Relaxed structures from a DFT study of C on O's site in Sc2O3 (Ia-3)

They can include metastable forms and reference structures, such as a clean host or a free molecule. Learned potentials proposed many of the starting structures, and made any amorphous part.

A periodic cell (CO47Sc32, charge -2), relaxed in r2SCAN:
80
Lattice="0 0 -9.8336 0 9.8336 0 9.8336 0 0" pbc="T T T"
Sc 2.434 2.823 -9.827
O 3.536 1.297 -8.912
O 6.295 3.634 -8.888
O 1.379 6.213 -8.91
O 8.433 8.541 -8.917
O 8.889 1.401 -8.551
O 3.983 8.435 -8.552
O 6.205 0.935 -8.453
O 0.914 3.539 -8.546
O 5.841 6.312 -8.546
O 1.291 8.879 -8.454
O 3.619 3.985 -8.438
O 8.527 5.862 -8.436
Sc 4.917 2.448 -7.735
Sc 9.823 7.386 -7.733
Sc 2.821 0.008 -7.386
Sc 2.093 4.935 -7.386
Sc 7.013 4.92 -7.369
Sc 7.727 9.828 -7.379
Sc 0.001 2.45 -7.019
Sc 4.908 7.382 -7.021
O 1.296 0.946 -6.423
O 8.539 3.993 -6.306
O 3.626 5.857 -6.32
O 6.196 8.891 -6.326
O 4.029 1.351 -6.247
O 5.852 3.526 -6.205
O 0.931 6.324 -6.21
O 8.853 8.411 -6.244
O 8.394 1.299 -5.909
O 1.399 3.67 -5.905
O 6.305 6.209 -5.859
O 3.518 8.537 -5.856
Sc 4.915 0.01 -4.923
Sc 0.042 0.062 -4.893
Sc 2.426 2.124 -4.92
Sc 7.394 2.815 -4.909
Sc 0.01 4.889 -4.898
Sc 4.913 4.917 -4.915
Sc 2.443 7.021 -4.914
Sc 7.39 7.738 -4.928
O 6.334 1.296 -3.982
O 3.552 3.647 -3.988
O 8.445 6.221 -3.995
O 1.385 8.497 -3.992
C 0.923 1.463 -3.662
O 8.825 3.598 -3.607
O 3.972 6.314 -3.629
O 5.848 8.438 -3.632
O 3.697 0.924 -3.524
O 6.191 3.994 -3.524
O 1.288 5.834 -3.525
O 8.52 8.872 -3.524
Sc 4.914 2.454 -2.826
Sc 0 7.397 -2.829
Sc 7.034 0.003 -2.468
Sc 2.069 0.082 -2.521
Sc 2.8 4.884 -2.471
Sc 7.718 4.934 -2.461
Sc 0.019 2.443 -2.114
Sc 4.898 7.39 -2.109
O 8.507 0.925 -1.359
O 1.294 4.026 -1.354
O 6.183 5.865 -1.39
O 3.64 8.885 -1.38
O 5.844 1.4 -1.295
O 3.978 3.515 -1.289
O 8.88 6.326 -1.293
O 0.921 8.445 -1.297
O 8.384 3.668 -0.908
O 3.508 6.198 -0.942
O 6.313 8.546 -0.944
O 1.377 1.304 -0.849
Sc 0.001 0.007 -0.013
Sc 4.907 0.001 -0.02
Sc 7.377 2.106 -0.005
Sc 4.902 4.918 -0.004
Sc 9.814 4.917 -0.006
Sc 7.367 7.025 -0.005
Sc 2.444 7.743 -0.028

A periodic cell (CO47Sc32), relaxed in r2SCAN:
80
Lattice="0 0 -9.8336 0 9.8336 0 9.8336 0 0" pbc="T T T"
Sc 7.359 2.09 -9.824
Sc 2.472 2.829 -9.823
Sc 0 4.934 -9.812
Sc 4.929 4.909 -9.831
Sc 7.376 7.027 -9.823
Sc 2.456 7.715 -9.822
Sc 9.823 9.805 -9.813
O 3.52 1.294 -8.908
O 6.318 3.625 -8.883
O 1.379 6.221 -8.903
O 8.448 8.526 -8.914
O 8.906 1.393 -8.561
O 0.928 3.521 -8.561
O 3.981 8.432 -8.552
O 6.19 0.928 -8.46
O 3.643 3.987 -8.455
O 5.86 6.303 -8.546
O 8.545 5.858 -8.42
O 1.29 8.882 -8.438
Sc 4.915 2.449 -7.723
Sc 9.827 7.386 -7.704
Sc 2.812 0.011 -7.37
Sc 7.039 4.909 -7.362
Sc 2.145 4.961 -7.416
Sc 7.687 9.795 -7.402
Sc 0.011 2.44 -7.009
Sc 4.918 7.377 -7.027
O 1.293 0.913 -6.347
O 8.569 3.972 -6.275
O 3.642 5.873 -6.298
O 6.178 8.883 -6.301
O 3.999 1.382 -6.227
O 5.866 3.517 -6.203
O 0.955 6.338 -6.193
O 8.847 8.424 -6.213
O 8.321 1.254 -5.983
O 1.486 3.704 -5.982
O 6.321 6.198 -5.86
O 3.512 8.547 -5.858
Sc 7.375 2.744 -4.958
Sc 4.879 0.007 -4.923
Sc 9.758 0.088 -4.927
Sc 2.388 2.22 -4.944
Sc 0.093 4.89 -4.936
Sc 4.94 4.926 -4.914
Sc 2.465 7.059 -4.91
Sc 7.371 7.709 -4.917
O 6.275 1.273 -3.981
C 0.346 2.076 -3.962
O 3.566 3.66 -3.99
O 8.464 6.116 -3.981
O 1.376 8.658 -3.967
O 9.14 3.227 -3.741
O 3.987 6.318 -3.625
O 5.833 8.439 -3.624
O 3.523 0.979 -3.538
O 6.292 3.945 -3.533
O 1.307 5.888 -3.523
O 8.511 8.846 -3.521
Sc 4.905 2.454 -2.83
Sc 9.827 7.387 -2.819
Sc 2.812 4.908 -2.457
Sc 7.019 9.825 -2.457
Sc 7.699 4.948 -2.413
Sc 2.146 9.798 -2.405
Sc 4.917 7.373 -2.108
Sc 0.008 2.443 -1.915
O 6.214 5.851 -1.408
O 3.623 8.889 -1.401
O 8.51 0.894 -1.33
O 5.832 1.386 -1.3
O 3.993 3.526 -1.299
O 1.308 4.031 -1.334
O 8.887 6.331 -1.285
O 0.946 8.417 -1.282
O 1.419 1.269 -0.96
O 8.39 3.659 -0.952
O 3.538 6.202 -0.93
O 6.298 8.536 -0.932
Sc 4.912 0.001 0.001

A periodic cell (CO47Sc32, charge +2, atomic moments summing to 1.3 μB), relaxed in r2SCAN:
80
Lattice="0 0 -9.8336 0 9.8336 0 9.8336 0 0" pbc="T T T"
Sc 4.917 0.001 -9.828
Sc 7.332 2.1 -9.823
Sc 2.49 2.828 -9.822
Sc 4.906 4.924 -9.823
Sc 0.001 4.968 -9.808
Sc 7.359 7.052 -9.806
Sc 2.464 7.709 -9.812
Sc 9.822 9.794 -9.809
O 3.515 1.292 -8.904
O 6.31 3.634 -8.897
O 1.385 6.216 -8.89
O 8.441 8.543 -8.891
O 8.896 1.399 -8.569
O 0.927 3.53 -8.565
O 6.194 0.937 -8.453
O 5.854 6.308 -8.54
O 3.975 8.444 -8.546
O 3.632 3.984 -8.449
O 8.544 5.862 -8.42
O 1.282 8.894 -8.428
Sc 4.915 2.459 -7.753
Sc 9.83 7.38 -7.731
Sc 2.803 -0.001 -7.382
Sc 2.14 4.941 -7.401
Sc 7.031 4.919 -7.375
Sc 7.685 9.819 -7.395
Sc 9.83 2.457 -7.042
Sc 4.91 7.376 -7.03
O 1.293 0.946 -6.289
O 8.541 3.966 -6.262
O 3.636 5.865 -6.289
O 6.19 8.884 -6.292
O 4.004 1.393 -6.228
O 5.835 3.517 -6.218
O 0.954 6.347 -6.204
O 8.859 8.404 -6.213
O 8.391 1.251 -5.922
O 1.43 3.678 -5.92
O 6.317 6.199 -5.861
O 3.511 8.554 -5.862
Sc 2.544 2.189 -5.028
Sc 7.288 2.741 -5.019
Sc 0.056 4.994 -4.999
Sc 9.781 9.758 -5.006
Sc 4.94 4.944 -4.911
Sc 2.483 7.058 -4.906
Sc 7.347 7.695 -4.904
Sc 4.89 9.813 -4.913
O 6.265 1.267 -3.989
O 3.572 3.655 -3.989
O 8.449 6.109 -3.958
O 1.382 8.641 -3.96
C 0.332 2.045 -3.942
O 9.321 3.071 -3.815
O 3.501 0.996 -3.551
O 3.986 6.319 -3.624
O 5.84 8.438 -3.623
O 6.333 3.928 -3.546
O 1.292 5.882 -3.538
O 8.535 8.862 -3.538
Sc 4.919 2.46 -2.811
Sc 9.83 7.379 -2.792
Sc 2.811 4.929 -2.457
Sc 7.021 9.824 -2.459
Sc 7.648 5.004 -2.384
Sc 2.166 9.769 -2.394
Sc 4.909 7.382 -2.105
Sc 9.824 2.469 -1.795
O 8.529 0.918 -1.352
O 1.291 4.015 -1.353
O 6.186 5.874 -1.389
O 3.631 8.892 -1.395
O 5.839 1.384 -1.299
O 3.986 3.537 -1.299
O 8.869 6.348 -1.267
O 0.952 8.418 -1.271
O 1.415 1.273 -0.979
O 8.396 3.663 -0.979
O 3.523 6.209 -0.937
O 6.3 8.549 -0.936

A periodic cell (CO47Sc32, charge +4), relaxed in r2SCAN:
80
Lattice="0 0 -9.8336 0 9.8336 0 9.8336 0 0" pbc="T T T"
Sc 4.91 0.014 -9.777
Sc 7.325 2.192 -9.772
Sc 0.021 4.943 -9.78
Sc 4.93 4.946 -9.828
Sc 7.395 7.04 -9.826
Sc 2.496 7.699 -9.805
Sc 0.117 9.815 -9.73
O 3.506 1.297 -8.906
O 6.34 3.656 -8.898
O 1.401 6.227 -8.882
O 8.485 8.579 -8.913
O 8.9 1.411 -8.635
O 0.965 3.525 -8.551
O 3.647 3.992 -8.452
O 5.878 6.323 -8.549
O 3.975 8.461 -8.541
O 6.21 0.979 -8.442
O 8.559 5.871 -8.428
O 1.299 8.933 -8.384
Sc 4.938 2.508 -7.744
Sc 0.004 7.35 -7.725
Sc 2.843 0.011 -7.377
Sc 7.702 0.013 -7.408
Sc 2.144 4.945 -7.384
Sc 7.047 4.93 -7.374
Sc 4.912 7.371 -7.057
Sc 0.01 2.5 -7.041
O 4.053 1.404 -6.255
O 8.557 3.971 -6.307
O 3.653 5.872 -6.304
O 6.195 8.9 -6.325
O 1.351 1.004 -6.201
O 5.875 3.539 -6.208
O 0.963 6.345 -6.205
O 8.869 8.414 -6.184
O 8.488 1.254 -5.874
O 1.403 3.663 -5.871
O 6.34 6.219 -5.871
O 3.514 8.564 -5.868
Sc 2.676 2.247 -5.097
Sc 0.081 9.736 -5.131
Sc 0.016 4.958 -4.96
Sc 7.316 7.673 -4.979
Sc 4.896 9.821 -4.965
Sc 7.38 2.787 -4.938
Sc 4.96 4.95 -4.92
Sc 2.492 7.04 -4.93
O 6.226 1.286 -3.983
O 3.578 3.688 -3.993
O 1.367 8.586 -3.959
O 8.482 6.31 -3.937
O 8.995 3.511 -3.662
O 3.444 1.032 -3.592
O 4.006 6.338 -3.631
O 5.876 8.434 -3.649
O 6.26 3.972 -3.538
O 1.324 5.852 -3.529
O 8.613 9.135 -3.328
C 9.215 0.373 -2.858
Sc 4.906 2.523 -2.818
Sc 0.118 7.256 -2.741
Sc 7.733 4.948 -2.469
Sc 2.861 4.954 -2.459
Sc 2.192 9.754 -2.4
Sc 6.713 9.827 -2.437
Sc 0.068 2.685 -2.073
Sc 4.936 7.329 -2.096
O 8.649 0.815 -1.765
O 1.326 4.065 -1.373
O 6.239 5.855 -1.393
O 3.67 8.904 -1.398
O 5.886 1.428 -1.27
O 3.998 3.55 -1.297
O 8.921 6.286 -1.27
O 0.97 8.437 -1.243
O 1.379 1.334 -1.092
O 8.489 3.571 -0.972
O 3.552 6.226 -0.932
O 6.285 8.553 -0.913
Sc 2.491 2.828 -0.009

A periodic cell (CO47Sc32, charge -1, atomic moments summing to 0.6 μB), relaxed in r2SCAN:
80
Lattice="0 0 -9.8336 0 9.8336 0 9.8336 0 0" pbc="T T T"
Sc 7.359 2.104 -9.829
Sc 2.447 2.831 -9.823
Sc 9.817 4.937 -9.824
O 3.528 1.298 -8.913
O 6.293 3.634 -8.89
O 1.385 6.218 -8.901
O 8.429 8.544 -8.91
O 5.843 6.311 -8.55
O 3.979 8.435 -8.564
O 6.199 0.931 -8.453
O 8.882 1.4 -8.545
O 0.919 3.541 -8.542
O 1.286 8.883 -8.454
O 3.62 3.989 -8.439
O 8.528 5.867 -8.433
Sc 4.919 2.456 -7.739
Sc 9.824 7.381 -7.732
Sc 2.818 0 -7.397
Sc 2.096 4.935 -7.382
Sc 7.016 4.918 -7.371
Sc 7.721 9.828 -7.38
Sc 9.832 2.454 -7.028
Sc 4.909 7.379 -7.03
O 1.299 0.949 -6.407
O 8.54 3.985 -6.303
O 3.627 5.856 -6.316
O 6.198 8.889 -6.323
O 4.028 1.354 -6.246
O 5.856 3.522 -6.206
O 0.931 6.317 -6.206
O 8.86 8.409 -6.235
O 8.428 1.285 -5.879
O 1.397 3.651 -5.886
O 6.306 6.207 -5.865
O 3.516 8.537 -5.865
Sc 2.487 2.14 -4.971
Sc 7.393 2.807 -4.909
Sc 0.008 4.895 -4.9
Sc 4.924 4.921 -4.916
Sc 2.452 7.02 -4.917
Sc 7.378 7.725 -4.924
Sc 0.031 9.832 -4.941
Sc 4.914 9.831 -4.924
O 6.319 1.29 -3.985
O 3.56 3.646 -3.997
O 8.441 6.201 -3.989
O 1.387 8.525 -3.994
C 0.905 1.505 -3.657
O 8.874 3.541 -3.607
O 3.974 6.312 -3.631
O 5.847 8.437 -3.633
O 3.656 0.937 -3.539
O 6.209 3.984 -3.525
O 1.288 5.845 -3.524
O 8.526 8.871 -3.535
Sc 4.916 2.458 -2.824
Sc 9.83 7.389 -2.822
Sc 7.033 0.003 -2.47
Sc 2.075 0.071 -2.504
Sc 2.801 4.891 -2.471
Sc 7.72 4.925 -2.457
Sc 4.897 7.387 -2.115
Sc 9.828 2.48 -2.022
O 6.189 5.864 -1.398
O 3.612 8.906 -1.407
O 8.503 0.93 -1.349
O 5.839 1.398 -1.298
O 3.975 3.521 -1.294
O 1.291 4.034 -1.34
O 8.882 6.329 -1.292
O 0.921 8.454 -1.302
O 1.375 1.308 -0.883
O 8.387 3.67 -0.9
O 3.51 6.206 -0.948
O 6.3 8.547 -0.947
Sc 4.902 0.005 -0.024
Sc 9.824 0 -0.006
Sc 4.906 4.923 -0.008
Sc 7.362 7.028 -0.007
Sc 2.442 7.742 -0.028

A periodic cell (CO47Sc32, charge +1, atomic moments summing to 0.6 μB), relaxed in r2SCAN:
80
Lattice="0 0 -9.8336 0 9.8336 0 9.8336 0 0" pbc="T T T"
Sc 7.337 2.103 -9.83
Sc 2.477 2.832 -9.817
Sc 4.909 4.925 -9.824
Sc 9.827 4.958 -9.815
Sc 7.357 7.053 -9.807
Sc 2.451 7.719 -9.832
Sc 9.818 9.803 -9.801
O 3.528 1.299 -8.905
O 6.305 3.633 -8.889
O 1.378 6.217 -8.898
O 8.435 8.541 -8.889
O 8.886 1.405 -8.561
O 0.919 3.537 -8.559
O 3.979 8.433 -8.562
O 6.191 0.936 -8.458
O 5.854 6.307 -8.54
O 3.632 3.988 -8.446
O 8.54 5.863 -8.421
O 1.286 8.874 -8.442
Sc 4.915 2.454 -7.736
Sc 9.827 7.382 -7.719
Sc 2.132 4.949 -7.403
Sc 7.032 4.917 -7.37
Sc 2.814 9.831 -7.395
Sc 7.688 9.818 -7.391
Sc 0 2.452 -7.029
Sc 4.912 7.376 -7.031
O 1.298 0.924 -6.385
O 8.546 3.978 -6.262
O 3.635 5.866 -6.291
O 6.188 8.883 -6.296
O 3.996 1.382 -6.228
O 5.855 3.509 -6.205
O 0.949 6.333 -6.195
O 8.864 8.423 -6.212
O 8.373 1.262 -5.932
O 1.442 3.68 -5.936
O 6.315 6.198 -5.86
O 3.515 8.547 -5.867
Sc 9.805 0.003 -4.987
Sc 2.467 2.167 -5.009
Sc 7.334 2.75 -4.985
Sc 0.064 4.947 -4.965
Sc 4.935 4.93 -4.914
Sc 2.475 7.06 -4.904
Sc 7.362 7.703 -4.913
Sc 4.886 9.823 -4.915
O 6.272 1.271 -3.989
O 3.564 3.649 -3.994
O 8.455 6.104 -3.963
O 1.384 8.647 -3.969
C 0.443 1.952 -3.873
O 9.366 3.044 -3.806
O 3.987 6.314 -3.627
O 5.84 8.437 -3.628
O 3.519 0.982 -3.55
O 6.327 3.934 -3.538
O 1.299 5.887 -3.531
O 8.53 8.857 -3.54
Sc 4.909 2.455 -2.824
Sc 9.828 7.388 -2.804
Sc 2.809 4.917 -2.459
Sc 7.026 9.825 -2.463
Sc 2.116 0.001 -2.406
Sc 7.655 4.998 -2.38
Sc 4.895 7.395 -2.11
Sc 0.001 2.455 -1.837
O 6.183 5.88 -1.393
O 3.608 8.91 -1.407
O 8.515 0.906 -1.338
O 5.834 1.387 -1.306
O 3.99 3.536 -1.298
O 1.3 4.025 -1.341
O 8.867 6.358 -1.269
O 0.935 8.434 -1.286
O 8.372 3.678 -0.975
O 1.414 1.271 -0.909
O 3.521 6.21 -0.941
O 6.292 8.549 -0.941
Sc 4.908 0.006 -0.008

A periodic cell (CO47Sc32, charge +3, atomic moments summing to 0.7 μB), relaxed in r2SCAN:
80
Lattice="0 0 -9.8336 0 9.8336 0 9.8336 0 0" pbc="T T T"
Sc 4.903 0.018 -9.809
Sc 7.342 2.166 -9.797
Sc 0.024 4.944 -9.798
Sc 2.5 7.703 -9.803
Sc 0.086 9.816 -9.768
O 3.514 1.304 -8.898
O 6.349 3.646 -8.91
O 1.403 6.223 -8.883
O 8.472 8.568 -8.905
O 8.906 1.409 -8.624
O 0.964 3.53 -8.552
O 5.875 6.32 -8.552
O 6.212 0.97 -8.456
O 3.653 3.994 -8.451
O 3.988 8.471 -8.538
O 8.559 5.87 -8.437
O 1.296 8.934 -8.389
Sc 4.946 2.501 -7.753
Sc 0.007 7.362 -7.727
Sc 2.834 0.008 -7.379
Sc 7.703 0.013 -7.412
Sc 2.142 4.946 -7.386
Sc 7.047 4.931 -7.379
Sc 4.918 7.379 -7.053
Sc 0.007 2.5 -7.042
O 8.557 3.978 -6.308
O 3.658 5.872 -6.311
O 6.194 8.911 -6.318
O 1.337 1.004 -6.184
O 4.052 1.407 -6.25
O 5.875 3.543 -6.212
O 0.96 6.343 -6.211
O 8.871 8.425 -6.182
O 8.462 1.272 -5.897
O 1.404 3.665 -5.872
O 6.345 6.228 -5.871
O 3.521 8.564 -5.872
Sc 2.665 2.241 -5.094
Sc 0.029 9.772 -5.078
Sc 0.017 4.964 -4.954
Sc 7.328 7.693 -4.966
Sc 7.383 2.792 -4.932
Sc 4.962 4.956 -4.919
Sc 2.485 7.042 -4.93
Sc 4.892 9.817 -4.944
O 6.226 1.291 -3.987
O 3.574 3.69 -3.998
O 8.469 6.293 -3.952
O 1.384 8.568 -3.989
O 8.985 3.528 -3.658
O 3.424 1.031 -3.585
O 4.006 6.342 -3.631
O 5.888 8.445 -3.64
O 6.251 3.97 -3.533
O 1.317 5.862 -3.532
O 8.656 9.085 -3.327
C 9.355 0.363 -2.809
Sc 4.897 2.509 -2.817
Sc 0.086 7.299 -2.757
Sc 6.818 0.004 -2.452
Sc 2.849 4.956 -2.461
Sc 7.732 4.95 -2.472
Sc 2.111 9.756 -2.409
Sc 0.028 2.628 -2.079
Sc 4.928 7.356 -2.098
O 8.673 0.795 -1.659
O 1.312 4.041 -1.393
O 6.232 5.864 -1.4
O 3.647 8.91 -1.403
O 5.893 1.422 -1.289
O 3.995 3.548 -1.299
O 8.912 6.289 -1.277
O 0.985 8.383 -1.22
O 1.397 1.333 -1.036
O 8.48 3.582 -0.971
O 3.552 6.222 -0.934
O 6.288 8.562 -0.926
Sc 2.484 2.827 -0.013
Sc 4.933 4.942 -0.004
Sc 7.39 7.042 -0.001

A periodic cell (CO47Sc32), relaxed in r2SCAN:
80
Lattice="0 0 -9.8336 0 9.8336 0 9.8336 0 0" pbc="T T T"
Sc 7.377 2.066 -9.819
Sc 2.493 2.795 -9.83
Sc 0.021 4.902 -9.815
Sc 4.958 4.878 -9.832
Sc 7.4 6.987 -9.828
Sc 2.48 7.684 -9.817
Sc 0.017 9.781 -9.817
O 3.533 1.265 -8.9
O 6.341 3.596 -8.876
O 1.399 6.192 -8.904
O 8.481 8.49 -8.935
O 8.936 1.367 -8.582
O 0.957 3.494 -8.561
O 6.197 0.902 -8.469
O 3.669 3.955 -8.454
O 5.884 6.273 -8.542
O 3.995 8.409 -8.545
O 8.571 5.828 -8.417
O 1.312 8.864 -8.436
Sc 4.946 2.43 -7.704
Sc 0.014 7.37 -7.706
Sc 2.174 4.933 -7.417
Sc 7.062 4.873 -7.352
Sc 7.69 9.748 -7.433
Sc 2.818 9.822 -7.362
Sc 0.018 2.417 -7.002
Sc 4.935 7.345 -7.027
O 1.303 0.899 -6.315
O 8.596 3.95 -6.266
O 3.663 5.848 -6.293
O 6.186 8.856 -6.306
O 3.988 1.38 -6.21
O 5.908 3.478 -6.185
O 0.994 6.34 -6.203
O 8.857 8.404 -6.213
O 8.274 1.217 -6.061
O 1.501 3.695 -5.969
O 6.338 6.169 -5.856
O 3.537 8.534 -5.856
Sc 2.402 2.191 -4.952
Sc 0.099 4.933 -4.965
Sc 9.714 0.122 -4.908
Sc 7.482 2.699 -4.908
Sc 4.967 4.883 -4.916
Sc 2.491 7.054 -4.904
Sc 7.382 7.69 -4.92
Sc 4.906 9.827 -4.924
O 6.298 1.25 -3.973
C 0.142 2.09 -4.024
O 3.566 3.632 -3.982
O 8.482 6.121 -3.99
O 1.379 8.65 -3.965
O 9.186 3.367 -3.686
O 4.011 6.292 -3.624
O 5.844 8.425 -3.626
O 3.534 0.965 -3.542
O 6.308 3.917 -3.526
O 1.331 5.884 -3.53
O 8.519 8.825 -3.515
Sc 4.93 2.438 -2.826
Sc 0.012 7.376 -2.82
Sc 2.83 4.898 -2.454
Sc 7.034 9.801 -2.453
Sc 7.743 4.913 -2.434
Sc 2.183 9.747 -2.408
Sc 4.954 7.338 -2.109
Sc 0.008 2.405 -1.922
O 1.325 3.992 -1.35
O 6.246 5.815 -1.412
O 3.655 8.848 -1.403
O 8.53 0.867 -1.328
O 5.847 1.361 -1.297
O 4.01 3.505 -1.297
O 8.913 6.295 -1.291
O 0.977 8.384 -1.279
O 1.443 1.24 -0.997
O 8.414 3.622 -0.951
O 3.566 6.175 -0.926
O 6.32 8.506 -0.926
Sc 4.926 9.807 -0.001

A periodic cell (CO47Sc32), relaxed in r2SCAN:
80
Lattice="0 0 -9.8336 0 9.8336 0 9.8336 0 0" pbc="T T T"
Sc 7.348 2.086 -9.819
Sc 2.469 2.827 -9.805
Sc 4.908 4.91 -9.814
Sc 9.826 4.936 -9.805
Sc 7.36 7.034 -9.803
Sc 2.442 7.722 -9.828
Sc 9.815 9.801 -9.796
O 3.524 1.292 -8.896
O 6.308 3.623 -8.88
O 1.376 6.211 -8.892
O 8.433 8.526 -8.891
O 3.979 8.423 -8.553
O 6.191 0.92 -8.451
O 8.89 1.394 -8.545
O 0.919 3.525 -8.544
O 5.85 6.298 -8.532
O 3.633 3.982 -8.433
O 8.535 5.853 -8.412
O 1.283 8.867 -8.431
Sc 4.918 2.439 -7.717
Sc 9.822 7.372 -7.701
Sc 2.126 4.945 -7.392
Sc 7.031 4.899 -7.354
Sc 2.816 9.831 -7.373
Sc 7.691 9.797 -7.38
Sc 0.008 2.434 -7.012
Sc 4.91 7.368 -7.017
O 1.3 0.913 -6.376
O 8.556 3.969 -6.267
O 3.638 5.853 -6.284
O 6.183 8.87 -6.292
O 4.015 1.356 -6.225
O 5.867 3.5 -6.192
O 0.949 6.319 -6.183
O 8.842 8.398 -6.209
O 8.367 1.247 -5.941
O 1.453 3.674 -5.94
O 6.317 6.187 -5.85
O 3.51 8.53 -5.853
Sc 2.43 2.19 -4.955
Sc 9.803 0.031 -4.937
Sc 7.384 2.728 -4.947
Sc 0.075 4.89 -4.928
Sc 4.945 4.914 -4.904
Sc 2.467 7.041 -4.896
Sc 7.369 7.693 -4.907
Sc 4.882 9.82 -4.91
O 6.285 1.258 -3.975
O 3.583 3.647 -3.981
O 8.455 6.085 -3.958
O 1.387 8.627 -3.962
C 0.493 1.903 -3.85
O 9.277 3.079 -3.804
O 3.987 6.305 -3.615
O 5.835 8.424 -3.616
O 3.547 0.958 -3.533
O 6.318 3.927 -3.522
O 1.303 5.87 -3.513
O 8.514 8.82 -3.515
Sc 4.914 2.442 -2.82
Sc 9.829 7.377 -2.802
Sc 2.094 0.026 -2.421
Sc 2.811 4.892 -2.45
Sc 7.662 4.972 -2.373
Sc 7.027 9.811 -2.45
Sc 4.888 7.388 -2.099
Sc 0.011 2.433 -1.889
O 6.187 5.863 -1.387
O 3.594 8.908 -1.402
O 8.499 0.885 -1.311
O 5.831 1.381 -1.295
O 3.992 3.519 -1.286
O 1.306 4.03 -1.315
O 8.872 6.34 -1.264
O 0.926 8.431 -1.281
O 8.376 3.662 -0.961
O 1.406 1.27 -0.894
O 3.519 6.202 -0.926
O 6.284 8.535 -0.924
Sc 4.898 0 -0.002
